Relaxed structures: Ba2OsH6

In Ba2OsH6, a fraction x of the Ba atoms was replaced by Sr. Every composition used one cell of 9 atoms with 2 of these sites, and the atoms and the lattice relaxed.

Ba2OsH6 (Fm-3m), relaxed in LDA (our DFT code):
{"group": "Fm-3m", "cell": {"a": 7.888}, "sites": [["Ba", "8c", 0.25, 0.25, 0.25], ["H", "24e", 0, 0, 0.2187], ["Os", "4a", 0, 0, 0]]}

Ba2OsH6 (Fm-3m), relaxed in r2SCAN+D3(BJ)-ATM (our DFT code):
{"group": "Fm-3m", "cell": {"a": 8.019}, "sites": [["Ba", "8c", 0.25, 0.25, 0.25], ["H", "24e", 0, 0, 0.2159], ["Os", "4a", 0, 0, 0]]}

Ba2OsH6 (Fm-3m), relaxed in MS1 (VASP):
{"group": "Fm-3m", "cell": {"a": 8.059}, "sites": [["Ba", "8c", 0.25, 0.25, 0.25], ["H", "24e", 0, 0, 0.2146], ["Os", "4a", 0, 0, 0]]}

Ba2OsH6 (Fm-3m), relaxed in HISS (our DFT code):
{"group": "Fm-3m", "cell": {"a": 8.011}, "sites": [["Ba", "8c", 0.25, 0.25, 0.25], ["H", "24e", 0, 0, 0.2161], ["Os", "4a", 0, 0, 0]]}

BaSrOsH6 (F-43m), relaxed in PBEsol (VASP):
{"group": "F-43m", "cell": {"a": 7.773}, "sites": [["Ba", "4c", 0.25, 0.25, 0.25], ["H", "24f", 0, 0, 0.2228], ["Os", "4a", 0, 0, 0], ["Sr", "4d", 0.25, 0.25, 0.75]]}

BaSrOsH6 (F-43m), relaxed in LDA (our DFT code):
{"group": "F-43m", "cell": {"a": 7.697}, "sites": [["Ba", "4c", 0.25, 0.25, 0.25], ["H", "24f", 0, 0, 0.2238], ["Os", "4a", 0, 0, 0], ["Sr", "4d", 0.25, 0.25, 0.75]]}

BaSrOsH6 (F-43m), relaxed in r2SCAN+D3(BJ)-ATM (our DFT code):
{"group": "F-43m", "cell": {"a": 7.819}, "sites": [["Ba", "4c", 0.25, 0.25, 0.25], ["H", "24f", 0, 0, 0.221], ["Os", "4a", 0, 0, 0], ["Sr", "4d", 0.25, 0.25, 0.75]]}

BaSrOsH6 (F-43m), relaxed in MS1 (VASP):
{"group": "F-43m", "cell": {"a": 7.869}, "sites": [["Ba", "4c", 0.25, 0.25, 0.25], ["H", "24f", 0, 0, 0.2195], ["Os", "4a", 0, 0, 0], ["Sr", "4d", 0.25, 0.25, 0.75]]}

BaSrOsH6 (F-43m), relaxed in HSE06 (our DFT code):
{"group": "F-43m", "cell": {"a": 7.84}, "sites": [["Ba", "4c", 0.25, 0.25, 0.25], ["H", "24f", 0, 0, 0.2205], ["Os", "4a", 0, 0, 0], ["Sr", "4d", 0.25, 0.25, 0.75]]}

BaSrOsH6 (F-43m), relaxed in HISS (our DFT code):
{"group": "F-43m", "cell": {"a": 7.816}, "sites": [["Ba", "4c", 0.25, 0.25, 0.25], ["H", "24f", 0, 0, 0.221], ["Os", "4a", 0, 0, 0], ["Sr", "4d", 0.25, 0.25, 0.75]]}

Sr2OsH6 (Fm-3m), relaxed in LDA (our DFT code):
{"group": "Fm-3m", "cell": {"a": 7.469}, "sites": [["H", "24e", 0, 0, 0.2302], ["Os", "4a", 0, 0, 0], ["Sr", "8c", 0.25, 0.25, 0.25]]}

Sr2OsH6 (Fm-3m), relaxed in HISS (our DFT code):
{"group": "Fm-3m", "cell": {"a": 7.582}, "sites": [["H", "24e", 0, 0, 0.2272], ["Os", "4a", 0, 0, 0], ["Sr", "8c", 0.25, 0.25, 0.25]]}
